Relaxed structures: UCuAs2

In UCuAs2, one Cu atom in 8 was replaced by Li, Ni or Ag. All runs used one cell of 32 atoms, in which the atoms and the lattice relaxed.

Li substituting for Cu in UCuAs2 (P4/nmm), 1 in 8, spin-polarized, relaxed in PBEsol:
{"group": "I-4m2", "cell": {"a": 7.787, "c": 18.856}, "sites": [["As", "2a", 0, 0, 0], ["As", "2b", 0, 0, 0.5], ["As", "4f", 0, 0.5, 0.5003], ["As", "8g", 0.2495, 0.2495, 0], ["As", "8i", 0, 0.2493, 0.1669], ["As", "8i", 0, 0.2505, 0.6665], ["Cu", "2d", 0, 0.5, 0.75], ["Cu", "4e", 0, 0, 0.2507], ["Cu", "8h", 0.25, 0.25, 0.75], ["Li", "2c", 0, 0.5, 0.25], ["U", "8i", 0, 0.2495, 0.8826], ["U", "8i", 0, 0.2495, 0.3831]]}

Ni substituting for Cu in UCuAs2 (P4/nmm), 1 in 8, spin-polarized, relaxed in PBEsol:
{"group": "I-4m2", "cell": {"a": 7.805, "c": 18.589}, "sites": [["As", "2a", 0, 0, 0], ["As", "2b", 0, 0, 0.5], ["As", "4f", 0, 0.5, 0.5], ["As", "8g", 0.2495, 0.2495, 0.5], ["As", "8i", 0, 0.2503, 0.6661], ["As", "8i", 0, 0.2523, 0.1678], ["Cu", "2d", 0, 0.5, 0.75], ["Cu", "4e", 0, 0, 0.25], ["Cu", "8h", 0.2495, 0.2505, 0.25], ["Ni", "2c", 0, 0.5, 0.25], ["U", "8i", 0, 0.2486, 0.8816], ["U", "8i", 0, 0.2513, 0.3809]]}

Ag substituting for Cu in UCuAs2 (P4/nmm), 1 in 8, spin-polarized, relaxed in PBEsol:
{"group": "I-4m2", "cell": {"a": 7.809, "c": 18.902}, "sites": [["Ag", "2c", 0, 0.5, 0.25], ["As", "2a", 0, 0, 0], ["As", "2b", 0, 0, 0.5], ["As", "4f", 0, 0.5, 0.0004], ["As", "8g", 0.2499, 0.2499, 0.5], ["As", "8i", 0, 0.2432, 0.1618], ["As", "8i", 0, 0.2488, 0.6671], ["Cu", "2d", 0, 0.5, 0.75], ["Cu", "4e", 0, 0, 0.249], ["Cu", "8h", 0.248, 0.252, 0.75], ["U", "8i", 0, 0.2489, 0.3833], ["U", "8i", 0, 0.253, 0.8833]]}
